Ce2YCd9 (Immm)

Ce2YCd9 was built from CeCd3 (Fm-3m) by replacing 33.3% of the Ce by Y in an ordered pattern.

Structure relaxed by PBEsol in the program GPAW. Also run on that structure: the hybrid HSE06 (VASP) and PBEsol+SOC (VASP). Relaxed separately: the machine-learned potential PET-OMat-S.

Computing times, on virtual CPUs of a shared AMD EPYC server
Method | k-points | One run
PBEsol (GPAW) | 7×7×7 | 7.9 min on 8 CPUs
PBEsol+SOC (VASP) | 7×7×7 | not given
r2SCAN (VASP) | 7×7×7 | not given
SCAN+rVV10 (VASP) | 7×7×7 | not given
HSE06 (VASP) | 6×6×6 | not given
PET-OMat-S | n/a | under 1 s on 1 CPU
One run is the wall time to compute the 12-atom cell from scratch, at fixed geometry with those k-points, plus any analysis of its bands, orbitals and charges, which differs between methods. HSE06 (VASP) takes its exact exchange from every second k-point along each axis.

HSE06 tends to make a metal's bands too wide and its moments too large, so a GGA is often nearer to measurement. The density of states is a broadened average over interpolated bands, and can be 20% or more from the value at the Fermi level itself. Bulk Ce2YCd9 was computed with parallel spins. At its relaxed geometry under PBEsol, one antiparallel start ends within 15 meV per magnetic atom, so the true order is left open.

Property | Method and value
Formation energy (eV/atom) | PBEsol gives −0.237, PET-OMat-S gives −0.251
Spin moment per atom (μB) | PBEsol gives 0.15, HSE06 gives 0.18, PBEsol+SOC gives 0.15
Volume per atom (Å³) | PBEsol gives 22.54, PET-OMat-S gives 24.28
Bulk modulus (GPa) | PET-OMat-S gives 50
Density of states within 0.4 eV of E_F (states/eV per atom) | PBEsol gives 1.76, HSE06 gives 0.28, PBEsol+SOC gives 1.50

It has no band gap in PBEsol, and the states at the Fermi level are mainly Ce f. It has none in HSE06 either. In our DFT code, PBEsol gives a density of states within 0.4 eV of E_F of 1.57 states/eV per atom.

At 0 K, PET-OMat-S finds no imaginary vibration in a supercell of 24 atoms. Its PBEsol energy of mixing from CeCd3 and YCd3 in the Fm-3m structure is +6 meV/atom.

{"space_group": "Immm (No. 71)", "abc_angstrom": [5.03, 7.127, 15.088], "angles": [90, 90, 90], "sites": [["Cd", "4j", 0.5, 0, 0.1675], ["Cd", "2d", 0, 0.5, 0], ["Cd", "8l", 0, 0.2481, 0.1629], ["Cd", "4h", 0.5, 0.2457, 0], ["Y", "2a", 0, 0, 0], ["Ce", "4i", 0, 0, 0.3314]]}